Cu2AsBr (P-6m2)

Cu2AsBr was built from Cu2AsI (P-6m2; itself made from CuSe by substitution) by replacing I by Br.

How was it computed?
The geometry is from PBE+D3(BJ) (GPAW, 550 eV cutoff) under symmetry constraints.

Computing times, on virtual CPUs of a shared server
Method | k-points | One run
PBE+D3(BJ) (GPAW) | 9×9×2 | 2.2 min on 8 CPUs
r2SCAN+D3(BJ) (VASP) | 9×9×2 | not given
One run is the wall time to compute the 12-atom cell from scratch, at fixed geometry with those k-points, plus any analysis of its bands, orbitals and charges, which differs between methods.

A machine-learned potential finds that this structure, once disturbed, distorts and gains at least 201 meV per atom. The density of states is a broadened average over interpolated bands, and can be 20% or more from the value at the Fermi level itself. The formation energy's elemental references include the Br2 molecule.

Where are the atoms?
The crystal is hexagonal (P-6m2). Its primitive cell in fractional coordinates:
a, b, c = 4.047, 4.047, 18.142 Å; α, β, γ = 90°, 90°, 120°
Cu 0.6667 0.3333 0
Cu 0.3333 0.6667 0.5
Cu 0.6667 0.3333 0.3661
Cu 0.3333 0.6667 0.8483
Cu 0.3333 0.6667 0.1517
Cu 0.6667 0.3333 0.6339
As 0.6667 0.3333 0.5
As 0 0 0.3548
As 0 0 0.6452
Br 0.3333 0.6667 0
Br 0 0 0.8223
Br 0 0 0.1777

What is known of its stability?
In PBE+D3(BJ) it is unstable against its elements.

What does the calculation predict?
Method | Formation energy (eV/atom) | Volume per atom (Å³) | Density of states within 0.4 eV of E_F (states/eV per atom)
PBE+D3(BJ) | 0.165 | 21.45 | 0.34

It has no band gap in PBE+D3(BJ), and the states at the Fermi level are mainly As p and Cu d.